Relaxed structures: TiSnO4

In TiSnO4, every Sn atom was replaced by Zr or Hf. Each began in the structure of TiSnO4, and the atoms and the lattice relaxed within its symmetry.

TiSnO4 (I41md), relaxed in r2SCAN (our DFT code):
{"group": "I4_1md", "cell": {"a": 6.617, "c": 6.177}, "sites": [["O", "8b", 0, 0.3035, 0.0117], ["O", "8b", 0, 0.3068, 0.4892], ["Sn", "4a", 0, 0, 0.5002], ["Ti", "4a", 0, 0, 0.998]]}

TiSnO4 (I41md), relaxed in r2SCAN+D3(BJ)-ATM (our DFT code):
{"group": "I4_1md", "cell": {"a": 6.604, "c": 6.17}, "sites": [["O", "8b", 0, 0.3033, 0.0116], ["O", "8b", 0, 0.3067, 0.4892], ["Sn", "4a", 0, 0, 0.5003], ["Ti", "4a", 0, 0, 0.998]]}

TiSnO4 (I41md), relaxed in TM (VASP):
{"group": "I4_1md", "cell": {"a": 6.645, "c": 6.221}, "sites": [["O", "8b", 0, 0.3029, 0.0123], ["O", "8b", 0, 0.307, 0.4885], ["Sn", "4a", 0, 0, 0.5009], ["Ti", "4a", 0, 0, 0.9977]]}
